Relaxed structures: Pd3Au2In3

In Pd3Au2In3, one Au atom in 8 was replaced by Ag, Pt or Hg. All runs used one cell of 32 atoms, in which the atoms and the lattice relaxed.

Pd3Au2In3 (P63/mcm), relaxed in r2SCAN (VASP) (doubtful: two programs disagree under PBEsol):
{"group": "P6_3/mcm", "cell": {"a": 7.958, "c": 5.497}, "sites": [["Au", "4d", "1/3", "2/3", 0], ["In", "6g", 0, 0.2723, 0.75], ["Pd", "6g", 0, 0.3733, 0.25]]}

Pd3Au2In3 (P63/mcm), relaxed in PBEsol (VASP) (doubtful: two programs disagree under PBEsol):
{"group": "P6_3/mcm", "cell": {"a": 7.892, "c": 5.415}, "sites": [["Au", "4d", "1/3", "2/3", 0], ["In", "6g", 0, 0.2676, 0.75], ["Pd", "6g", 0, 0.3781, 0.25]]}

Pd3Au2In3 (P63/mcm), relaxed in GAM (VASP):
{"group": "P6_3/mcm", "cell": {"a": 8.151, "c": 5.477}, "sites": [["Au", "4d", "1/3", "2/3", 0], ["In", "6g", 0, 0.2507, 0.75], ["Pd", "6g", 0, 0.3924, 0.25]]}

Ag substituting for Au in Pd3Au2In3 (P63/mcm), 1 in 8, relaxed in r2SCAN (VASP):
{"group": "P312", "cell": {"a": 7.964, "c": 10.966}, "sites": [["Ag", "1c", "1/3", "2/3", 0], ["Au", "1d", "1/3", "2/3", 0.5], ["Au", "1e", "2/3", "1/3", 0], ["Au", "1f", "2/3", "1/3", 0.5], ["Au", "2h", "1/3", "2/3", 0.2486], ["Au", "2i", "2/3", "1/3", 0.2504], ["In", "6l", 0.001, 0.2726, 0.8777], ["In", "6l", 0.2719, 0.0008, 0.3771], ["Pd", "6l", 0.0012, 0.3745, 0.6273], ["Pd", "6l", 0.3743, 0.001, 0.128]]}

Ag substituting for Au in Pd3Au2In3 (P63/mcm), 1 in 8, relaxed in PBEsol (VASP):
{"group": "P312", "cell": {"a": 7.9, "c": 10.798}, "sites": [["Ag", "1c", "1/3", "2/3", 0], ["Au", "1d", "1/3", "2/3", 0.5], ["Au", "1e", "2/3", "1/3", 0], ["Au", "1f", "2/3", "1/3", 0.5], ["Au", "2h", "1/3", "2/3", 0.2487], ["Au", "2i", "2/3", "1/3", 0.2503], ["In", "6l", 0.001, 0.2681, 0.8764], ["In", "6l", 0.2668, 0.0006, 0.3758], ["Pd", "6l", 0.0009, 0.3793, 0.626], ["Pd", "6l", 0.3788, 0.0009, 0.1267]]}

Ag substituting for Au in Pd3Au2In3 (P63/mcm), 1 in 8, relaxed in GAM (VASP):
{"group": "P312", "cell": {"a": 8.145, "c": 10.954}, "sites": [["Ag", "1c", "1/3", "2/3", 0], ["Au", "1d", "1/3", "2/3", 0.5], ["Au", "1e", "2/3", "1/3", 0], ["Au", "1f", "2/3", "1/3", 0.5], ["Au", "2h", "1/3", "2/3", 0.2492], ["Au", "2i", "2/3", "1/3", 0.25], ["In", "6l", 0.2495, 0, 0.8752], ["In", "6l", 0.2503, 0.0002, 0.3751], ["Pd", "6l", 0.0001, 0.3931, 0.125], ["Pd", "6l", 0.0004, 0.3929, 0.6253]]}

Pt substituting for Au in Pd3Au2In3 (P63/mcm), 1 in 8, relaxed in r2SCAN (VASP):
{"group": "P312", "cell": {"a": 7.956, "c": 10.958}, "sites": [["Au", "1d", "1/3", "2/3", 0.5], ["Au", "1e", "2/3", "1/3", 0], ["Au", "1f", "2/3", "1/3", 0.5], ["Au", "2h", "1/3", "2/3", 0.2485], ["Au", "2i", "2/3", "1/3", 0.2507], ["In", "6l", 0.0002, 0.269, 0.3786], ["In", "6l", 0.0061, 0.2832, 0.8818], ["Pd", "6l", 0.3725, 0.0046, 0.1305], ["Pd", "6l", 0.3747, 0.0002, 0.6289], ["Pt", "1c", "1/3", "2/3", 0]]}

Pt substituting for Au in Pd3Au2In3 (P63/mcm), 1 in 8, relaxed in PBEsol (VASP):
{"group": "P312", "cell": {"a": 7.887, "c": 10.811}, "sites": [["Au", "1d", "1/3", "2/3", 0.5], ["Au", "1e", "2/3", "1/3", 0], ["Au", "1f", "2/3", "1/3", 0.5], ["Au", "2h", "1/3", "2/3", 0.2487], ["Au", "2i", "2/3", "1/3", 0.2503], ["In", "6l", 0.0039, 0.2763, 0.8785], ["In", "6l", 0.2656, 0.0001, 0.3761], ["Pd", "6l", 0, 0.3787, 0.6263], ["Pd", "6l", 0.3765, 0.0024, 0.1271], ["Pt", "1c", "1/3", "2/3", 0]]}

Pt substituting for Au in Pd3Au2In3 (P63/mcm), 1 in 8, relaxed in GAM (VASP) (doubtful: this method may have relaxed the cell to another structure than the given one):
{"group": "P312", "cell": {"a": 8.104, "c": 11.44}, "sites": [["Au", "1d", "1/3", "2/3", 0.5], ["Au", "1e", "2/3", "1/3", 0], ["Au", "1f", "2/3", "1/3", 0.5], ["Au", "2h", "1/3", "2/3", 0.2481], ["Au", "2i", "2/3", "1/3", 0.2498], ["In", "6l", 0.0001, 0.3182, 0.4054], ["In", "6l", 0.0061, 0.3293, 0.9068], ["Pd", "6l", 0.3363, 0.0034, 0.1588], ["Pd", "6l", 0.3396, 0.0003, 0.6594], ["Pt", "1c", "1/3", "2/3", 0]]}

Hg substituting for Au in Pd3Au2In3 (P63/mcm), 1 in 8, relaxed in r2SCAN (VASP) (doubtful: two programs disagree under PBEsol):
{"group": "P312", "cell": {"a": 7.968, "c": 11.02}, "sites": [["Au", "1d", "1/3", "2/3", 0.5], ["Au", "1e", "2/3", "1/3", 0], ["Au", "1f", "2/3", "1/3", 0.5], ["Au", "2h", "1/3", "2/3", 0.2518], ["Au", "2i", "2/3", "1/3", 0.2502], ["Hg", "1c", "1/3", "2/3", 0], ["In", "6l", 0, 0.2746, 0.375], ["In", "6l", 0.2673, 0.0023, 0.8724], ["Pd", "6l", 0.0001, 0.3725, 0.6246], ["Pd", "6l", 0.0004, 0.3764, 0.1245]]}

Hg substituting for Au in Pd3Au2In3 (P63/mcm), 1 in 8, relaxed in PBEsol (VASP) (doubtful: two programs disagree under PBEsol):
{"group": "P312", "cell": {"a": 7.899, "c": 10.872}, "sites": [["Au", "1d", "1/3", "2/3", 0.5], ["Au", "1e", "2/3", "1/3", 0], ["Au", "1f", "2/3", "1/3", 0.5], ["Au", "2h", "1/3", "2/3", 0.2516], ["Au", "2i", "2/3", "1/3", 0.2503], ["Hg", "1c", "1/3", "2/3", 0], ["In", "6l", 0.0001, 0.2706, 0.3752], ["In", "6l", 0.2637, 0.0016, 0.8731], ["Pd", "6l", 0, 0.3768, 0.6248], ["Pd", "6l", 0.3803, 0.0004, 0.1251]]}

Hg substituting for Au in Pd3Au2In3 (P63/mcm), 1 in 8, relaxed in GAM (VASP):
{"group": "P312", "cell": {"a": 8.196, "c": 11.058}, "sites": [["Au", "1d", "1/3", "2/3", 0.5], ["Au", "1e", "2/3", "1/3", 0], ["Au", "1f", "2/3", "1/3", 0.5], ["Au", "2h", "1/3", "2/3", 0.2524], ["Au", "2i", "2/3", "1/3", 0.2511], ["Hg", "1c", "1/3", "2/3", 0], ["In", "6l", 0.2475, 0.0023, 0.8755], ["In", "6l", 0.2803, 0.0007, 0.372], ["Pd", "6l", 0.0007, 0.3736, 0.6256], ["Pd", "6l", 0.3959, 0.0001, 0.1231]]}
